Trigonal RbLiNb2Se6 from first principles

This crystal was derived from KLiNb2O6 (R32; itself made from LiNbO3 by substitution) by replacing K by Na, then replacing O by Se, then replacing Na by Rb.

Structure relaxed by PBE in the program Quantum ESPRESSO. Relaxed separately: the machine-learned potential PET-MAD-S 1.6.

Computing times, on virtual CPUs of a shared server
Method | k-points | One run
PBE (Quantum ESPRESSO) | 5×5×5 | 2.3 min on 6 CPUs
PET-MAD-S 1.6 | n/a | under 1 s on 1 CPU
One run is the wall time to compute the 10-atom cell from scratch, at fixed geometry with those k-points, plus any analysis of its bands, orbitals and charges, which differs between methods.

A machine-learned potential finds that this structure, once disturbed, distorts and gains at least 79 meV per atom.

Trigonal, R32 (No. 155, hexagonal axes), with a = 7.044 Å, c = 17.424 Å
Li 3a (0, 0, 0)
Se 9e (0, 0.4575, 1/2), 9d (0, 0.6268, 0)
Rb 3b (0, 0, 1/2)
Nb 6c (0, 0, 0.2506)

Li has 3 Se at 2.63 Å; Nb has 6 Se at 2.52 to 2.65 Å.

At 0 K, PET-MAD-S 1.6 finds it unstable, with imaginary vibration at the zone centre (down to 111i cm⁻¹).

Property | PBE | PET-MAD-S 1.6
Formation energy (eV/atom) | −0.725 | −0.859
Volume per atom (Å³) | 24.96 | 24.88